Relaxed structures: LiNaTa2Se6

Superlattices of LiNaTa2Se6 and LiNaNb2Se6 were built with (100) interfaces. Each has n planes of Ta and then n of Nb, and n was varied. Indices refer to the conventional cell of the ordered crystal (Amm2). Each stands free: its atoms and lattice relaxed, so the two kinds of layer share one in-plane lattice. The two pure crystals are given unstrained, in the same structure.

LiNaTa2Se6 (Amm2), unstable to distortion according to a learned potential, relaxed in r2SCAN (VASP):
{"group": "Amm2", "cell": {"a": 8.045, "b": 7.416, "c": 11.581}, "sites": [["Li", "2b", 0.5, 0, 0.3483], ["Na", "2a", 0, 0, 0.4349], ["Se", "2a", 0, 0, 0.0818], ["Se", "2b", 0.5, 0, 0.0862], ["Se", "8f", 0.2549, 0.2474, 0.3372], ["Ta", "4c", 0.2525, 0, 0.9579]]}

LiNaTa2Se6 (Amm2), unstable to distortion according to a learned potential, relaxed in PBEsol (GPAW):
{"group": "Amm2", "cell": {"a": 7.923, "b": 7.27, "c": 11.19}, "sites": [["Li", "2b", 0.5, 0, 0.3553], ["Na", "2a", 0, 0, 0.4544], ["Se", "2a", 0, 0, 0.0868], ["Se", "2b", 0.5, 0, 0.0891], ["Se", "8f", 0.2501, 0.2433, 0.3297], ["Ta", "4c", 0.2515, 0, 0.9557]]}

LiNaTaNbSe6 (Cm), 1 + 1 superlattice, unstable to distortion according to a learned potential, relaxed in PBEsol (GPAW):
{"group": "Cm", "cell": {"a": 11.146, "b": 7.244, "c": 7.938, "beta": 90.14}, "sites": [["Li", "2a", 0.3536, 0, 0.4976], ["Na", "2a", 0.4567, 0, 0.0027], ["Nb", "2a", 0.4564, 0.5, 0.7487], ["Se", "2a", 0.0871, 0, 0.0018], ["Se", "2a", 0.0894, 0, 0.4993], ["Se", "4b", 0.3286, 0.2427, 0.2491], ["Se", "4b", 0.33, 0.2431, 0.75], ["Ta", "2a", 0.4557, 0.5, 0.2516]]}

LiNaTaNbSe6 (Amm2), 2 + 2 superlattice, unstable to distortion according to a learned potential, relaxed in PBEsol (GPAW):
{"group": "Amm2", "cell": {"a": 15.905, "b": 7.247, "c": 11.117}, "sites": [["Li", "4c", 0.2492, 0, 0.3534], ["Na", "2a", 0, 0, 0.4545], ["Na", "2b", 0.5, 0, 0.4586], ["Nb", "4c", 0.3744, 0, 0.9566], ["Se", "2a", 0, 0, 0.0862], ["Se", "2b", 0.5, 0, 0.0878], ["Se", "4c", 0.2495, 0, 0.0897], ["Se", "8f", 0.1251, 0.2428, 0.3285], ["Se", "8f", 0.3756, 0.243, 0.3299], ["Ta", "4c", 0.1261, 0, 0.9558]]}

LiNaNb2Se6 (Amm2), unstable to distortion according to a learned potential, relaxed in PBEsol (GPAW):
{"group": "Amm2", "cell": {"a": 7.948, "b": 7.214, "c": 11.113}, "sites": [["Li", "2b", 0.5, 0, 0.3513], ["Na", "2a", 0, 0, 0.4598], ["Nb", "4c", 0.2513, 0, 0.9562], ["Se", "2a", 0, 0, 0.0875], ["Se", "2b", 0.5, 0, 0.0896], ["Se", "8f", 0.2486, 0.2424, 0.3288]]}
